Relaxed structures: Ga3Al3As2Sb4

In Ga3Al3As2Sb4, every As atom was replaced by N or P. Each began in the structure of Ga3Al3As2Sb4, and the atoms and the lattice relaxed within its symmetry.

Ga3Al3N2Sb4 (P3m1), unstable to distortion according to a learned potential, relaxed in PBEsol (our DFT code):
{"group": "P3m1", "cell": {"a": 3.949, "c": 20.063}, "sites": [["Al", "1a", 0, 0, 0.157], ["Al", "1a", 0, 0, 0.8528], ["Al", "1c", "2/3", "1/3", 0.3467], ["Ga", "1a", 0, 0, 0.5391], ["Ga", "1c", "2/3", "1/3", 0.6561], ["Ga", "1c", "2/3", "1/3", 0.964], ["N", "1a", 0, 0, 0.6346], ["N", "1a", 0, 0, 0.9454], ["Sb", "1a", 0, 0, 0.2886], ["Sb", "1c", "2/3", "1/3", 0.0982], ["Sb", "1c", "2/3", "1/3", 0.478], ["Sb", "1c", "2/3", "1/3", 0.7894]]}

Ga3Al3N2Sb4 (P3m1), unstable to distortion according to a learned potential, relaxed in LDA (VASP):
{"group": "P3m1", "cell": {"a": 3.92, "c": 19.953}, "sites": [["Al", "1a", 0, 0, 0.1569], ["Al", "1a", 0, 0, 0.8525], ["Al", "1c", "2/3", "1/3", 0.3473], ["Ga", "1a", 0, 0, 0.5393], ["Ga", "1c", "2/3", "1/3", 0.6563], ["Ga", "1c", "2/3", "1/3", 0.9639], ["N", "1a", 0, 0, 0.6347], ["N", "1a", 0, 0, 0.9452], ["Sb", "1a", 0, 0, 0.2886], ["Sb", "1c", "2/3", "1/3", 0.0975], ["Sb", "1c", "2/3", "1/3", 0.4787], ["Sb", "1c", "2/3", "1/3", 0.7889]]}

Ga3Al3P2Sb4 (P3m1), relaxed in r2SCAN (our DFT code):
{"group": "P3m1", "cell": {"a": 4.184, "c": 20.761}, "sites": [["Al", "1a", 0, 0, 0.1624], ["Al", "1a", 0, 0, 0.8385], ["Al", "1c", "2/3", "1/3", 0.3388], ["Ga", "1a", 0, 0, 0.5147], ["Ga", "1c", "2/3", "1/3", 0.6626], ["Ga", "1c", "2/3", "1/3", 0.9869], ["P", "1a", 0, 0, 0.6291], ["P", "1a", 0, 0, 0.9533], ["Sb", "1a", 0, 0, 0.2909], ["Sb", "1c", "2/3", "1/3", 0.115], ["Sb", "1c", "2/3", "1/3", 0.4671], ["Sb", "1c", "2/3", "1/3", 0.7905]]}

Ga3Al3P2Sb4 (P3m1), relaxed in PBEsol (our DFT code):
{"group": "P3m1", "cell": {"a": 4.168, "c": 20.696}, "sites": [["Al", "1a", 0, 0, 0.1622], ["Al", "1a", 0, 0, 0.8387], ["Al", "1c", "2/3", "1/3", 0.3391], ["Ga", "1a", 0, 0, 0.5153], ["Ga", "1c", "2/3", "1/3", 0.6623], ["Ga", "1c", "2/3", "1/3", 0.9862], ["P", "1a", 0, 0, 0.6296], ["P", "1a", 0, 0, 0.9537], ["Sb", "1a", 0, 0, 0.2907], ["Sb", "1c", "2/3", "1/3", 0.1144], ["Sb", "1c", "2/3", "1/3", 0.4674], ["Sb", "1c", "2/3", "1/3", 0.7902]]}

Ga3Al3P2Sb4 (P3m1), relaxed in LDA (VASP):
{"group": "P3m1", "cell": {"a": 4.141, "c": 20.583}, "sites": [["Al", "1a", 0, 0, 0.1621], ["Al", "1a", 0, 0, 0.8386], ["Al", "1c", "2/3", "1/3", 0.3395], ["Ga", "1a", 0, 0, 0.5156], ["Ga", "1c", "2/3", "1/3", 0.6622], ["Ga", "1c", "2/3", "1/3", 0.986], ["P", "1a", 0, 0, 0.6297], ["P", "1a", 0, 0, 0.9538], ["Sb", "1a", 0, 0, 0.2907], ["Sb", "1c", "2/3", "1/3", 0.1139], ["Sb", "1c", "2/3", "1/3", 0.468], ["Sb", "1c", "2/3", "1/3", 0.7898]]}

Ga3Al3P2Sb4 (P3m1), held on the lattice of Ga3Al3As2Sb4, relaxed in r2SCAN (our DFT code):
{"group": "P3m1", "cell": {"a": 4.235, "c": 20.974}, "sites": [["Al", "1a", 0, 0, 0.1622], ["Al", "1a", 0, 0, 0.8384], ["Al", "1c", "2/3", "1/3", 0.3385], ["Ga", "1a", 0, 0, 0.5147], ["Ga", "1c", "2/3", "1/3", 0.6628], ["Ga", "1c", "2/3", "1/3", 0.9869], ["P", "1a", 0, 0, 0.6288], ["P", "1a", 0, 0, 0.9531], ["Sb", "1a", 0, 0, 0.291], ["Sb", "1c", "2/3", "1/3", 0.1154], ["Sb", "1c", "2/3", "1/3", 0.4672], ["Sb", "1c", "2/3", "1/3", 0.7908]]}

Ga3Al3P2Sb4 (P3m1), held on the lattice of Ga3Al3As2Sb4, relaxed in PBEsol (our DFT code):
{"group": "P3m1", "cell": {"a": 4.222, "c": 20.907}, "sites": [["Al", "1a", 0, 0, 0.162], ["Al", "1a", 0, 0, 0.8385], ["Al", "1c", "2/3", "1/3", 0.3388], ["Ga", "1a", 0, 0, 0.5153], ["Ga", "1c", "2/3", "1/3", 0.6624], ["Ga", "1c", "2/3", "1/3", 0.9861], ["P", "1a", 0, 0, 0.6294], ["P", "1a", 0, 0, 0.9535], ["Sb", "1a", 0, 0, 0.2909], ["Sb", "1c", "2/3", "1/3", 0.1148], ["Sb", "1c", "2/3", "1/3", 0.4676], ["Sb", "1c", "2/3", "1/3", 0.7905]]}

Ga3Al3P2Sb4 (P3m1), held on the lattice of Ga3Al3As2Sb4, relaxed in LDA (VASP):
{"group": "P3m1", "cell": {"a": 4.195, "c": 20.785}, "sites": [["Al", "1a", 0, 0, 0.162], ["Al", "1a", 0, 0, 0.8384], ["Al", "1c", "2/3", "1/3", 0.3392], ["Ga", "1a", 0, 0, 0.5155], ["Ga", "1c", "2/3", "1/3", 0.6623], ["Ga", "1c", "2/3", "1/3", 0.986], ["P", "1a", 0, 0, 0.6295], ["P", "1a", 0, 0, 0.9535], ["Sb", "1a", 0, 0, 0.2909], ["Sb", "1c", "2/3", "1/3", 0.1144], ["Sb", "1c", "2/3", "1/3", 0.4681], ["Sb", "1c", "2/3", "1/3", 0.79]]}
